Relaxed structures: Pb2SnTiO6

In Pb2SnTiO6, every Sn atom was replaced by Zr or Nb. Each began in the structure of Pb2SnTiO6, and the atoms and the lattice relaxed within its symmetry.

Pb2NbTiO6 (P4mm), relaxed in PBE (ABINIT) (doubtful):
{"group": "P4mm", "cell": {"a": 5.694, "c": 4.04}, "sites": [["Nb", "1b", 0.5, 0.5, 0.4932], ["O", "1a", 0, 0, 0.9859], ["O", "1b", 0.5, 0.5, 0.9889], ["O", "4d", 0.2493, 0.2493, 0.4825], ["Pb", "2c", 0, 0.5, 0.0242], ["Ti", "1a", 0, 0, 0.4959]]}
